Relaxed structures: FePt

In FePt, the spins of the Fe atoms were started parallel, alternating in sign from one plane of Fe to the next, or absent. Indices refer to the conventional cell of the ordered crystal (R-3m). On the cubic axes of the simpler crystal in which Fe and Pt aren't told apart, (0001) is of the type {111}, (11-20) is of the type {110} and (10-11) is of the type {311}. The atoms, the lattice and the sizes of the moments relaxed in each state.

FePt (R-3m), spins ferromagnetic, relaxed in PBEsol (VASP):
{"group": "R-3m", "cell": {"a": 2.69, "c": 12.949}, "sites": [["Fe", "3b", 0, 0, 0.5], ["Pt", "3a", 0, 0, 0]]}

FePt (R-3m), spins alternating (0001) planes, relaxed in PBEsol (VASP):
{"group": "R-3m", "cell": {"a": 2.69, "c": 12.842}, "sites": [["Fe", "3b", 0, 0, 0.5], ["Pt", "3a", 0, 0, 0]]}

FePt (started in R-3m), spins alternating (11-20) planes, relaxed in PBEsol (VASP):
{"group": "C2/m", "cell": {"a": 4.73, "b": 2.689, "c": 4.543, "beta": 111.34}, "sites": [["Fe", "2d", 0, 0.5, 0.5], ["Pt", "2a", 0, 0, 0]]}

FePt (started in R-3m), spins alternating (10-11) planes, relaxed in PBEsol (VASP):
{"group": "C2/m", "cell": {"a": 4.697, "b": 2.679, "c": 4.538, "beta": 110.39}, "sites": [["Fe", "2d", 0, 0.5, 0.5], ["Pt", "2a", 0, 0, 0]]}

FePt (R-3m), no spin, relaxed in PBEsol (VASP):
{"group": "R-3m", "cell": {"a": 2.646, "c": 12.549}, "sites": [["Fe", "3b", 0, 0, 0.5], ["Pt", "3a", 0, 0, 0]]}
